Relaxed structures: TiRhCuSn

One point defect at a time was put into TiRhCuSn: Cu vacancy; Ti-on-Cu antisite. The perfect cell has 32 atoms. Its lattice was held, and the atoms relaxed.

TiRhCuSn (F-43m), relaxed in vdW-DF2 (VASP):
{"group": "F-43m", "cell": {"a": 6.475}, "sites": [["Cu", "4c", 0.25, 0.25, 0.25], ["Rh", "4d", 0.25, 0.25, 0.75], ["Sn", "4b", 0, 0, 0.5], ["Ti", "4a", 0, 0, 0]]}

A neutral Cu vacancy in TiRhCuSn (F-43m), 32-atom cell, relaxed in r2SCAN (our DFT code):
{"group": "F-43m", "cell": {"a": 12.522}, "sites": [["Cu", "4b", 0, 0, 0.5], ["Cu", "24g", 0, 0.25, 0.25], ["Rh", "4c", 0.25, 0.25, 0.25], ["Rh", "4d", 0.25, 0.25, 0.75], ["Rh", "24f", 0, 0, 0.2508], ["Sn", "16e", 0.1227, 0.1227, 0.8773], ["Sn", "16e", 0.1254, 0.1254, 0.3746], ["Ti", "16e", 0.1219, 0.1219, 0.1219], ["Ti", "16e", 0.1253, 0.1253, 0.6253]]}

A neutral Cu vacancy in TiRhCuSn (F-43m), 32-atom cell, relaxed in PBEsol (our DFT code):
{"group": "F-43m", "cell": {"a": 12.456}, "sites": [["Cu", "4b", 0, 0, 0.5], ["Cu", "24g", 0.0002, 0.25, 0.75], ["Rh", "4c", 0.25, 0.25, 0.25], ["Rh", "4d", 0.25, 0.25, 0.75], ["Rh", "24f", 0, 0, 0.2513], ["Sn", "16e", 0.1223, 0.1223, 0.8777], ["Sn", "16e", 0.1255, 0.1255, 0.3745], ["Ti", "16e", 0.1219, 0.1219, 0.1219], ["Ti", "16e", 0.1253, 0.1253, 0.6253]]}

A neutral Cu vacancy in TiRhCuSn (F-43m), 32-atom cell, relaxed in vdW-DF2 (VASP):
{"group": "F-43m", "cell": {"a": 12.95}, "sites": [["Cu", "4b", 0, 0, 0.5], ["Cu", "24g", 0.0028, 0.25, 0.75], ["Rh", "4c", 0.25, 0.25, 0.25], ["Rh", "4d", 0.25, 0.25, 0.75], ["Rh", "24f", 0, 0, 0.2501], ["Sn", "16e", 0.1213, 0.1213, 0.8787], ["Sn", "16e", 0.1253, 0.1253, 0.3747], ["Ti", "16e", 0.1234, 0.1234, 0.1234], ["Ti", "16e", 0.1254, 0.1254, 0.6254]]}

A neutral Ti-on-Cu antisite in TiRhCuSn (F-43m), 32-atom cell, spin-polarized, relaxed in r2SCAN (our DFT code):
{"group": "F-43m", "cell": {"a": 12.522}, "sites": [["Cu", "4b", 0, 0, 0.5], ["Cu", "24g", 0.003, 0.25, 0.25], ["Rh", "4c", 0.25, 0.25, 0.25], ["Rh", "4d", 0.25, 0.25, 0.75], ["Rh", "24f", 0, 0, 0.2478], ["Sn", "16e", 0.124, 0.124, 0.376], ["Sn", "16e", 0.1279, 0.1279, 0.8721], ["Ti", "4a", 0, 0, 0], ["Ti", "16e", 0.1243, 0.1243, 0.6243], ["Ti", "16e", 0.1257, 0.1257, 0.1257]]}

A neutral Ti-on-Cu antisite in TiRhCuSn (F-43m), 32-atom cell, spin-polarized, relaxed in PBEsol (our DFT code) (doubtful):
{"group": "F-43m", "cell": {"a": 12.456}, "sites": [["Cu", "4b", 0, 0, 0.5], ["Cu", "24g", 0.0021, 0.25, 0.25], ["Rh", "4c", 0.25, 0.25, 0.25], ["Rh", "4d", 0.25, 0.25, 0.75], ["Rh", "24f", 0, 0, 0.2473], ["Sn", "16e", 0.124, 0.124, 0.376], ["Sn", "16e", 0.1277, 0.1277, 0.8723], ["Ti", "4a", 0, 0, 0], ["Ti", "16e", 0.1245, 0.1245, 0.6245], ["Ti", "16e", 0.1258, 0.1258, 0.1258]]}

A neutral Ti-on-Cu antisite in TiRhCuSn (F-43m), 32-atom cell, spin-polarized, relaxed in vdW-DF2 (VASP) (doubtful):
{"group": "F-43m", "cell": {"a": 12.95}, "sites": [["Cu", "4b", 0, 0, 0.5], ["Cu", "24g", 0.0028, 0.25, 0.25], ["Rh", "4c", 0.25, 0.25, 0.25], ["Rh", "4d", 0.25, 0.25, 0.75], ["Rh", "24f", 0, 0, 0.2458], ["Sn", "16e", 0.1237, 0.1237, 0.3763], ["Sn", "16e", 0.1276, 0.1276, 0.8724], ["Ti", "4a", 0, 0, 0], ["Ti", "16e", 0.1246, 0.1246, 0.6246], ["Ti", "16e", 0.1255, 0.1255, 0.1255]]}
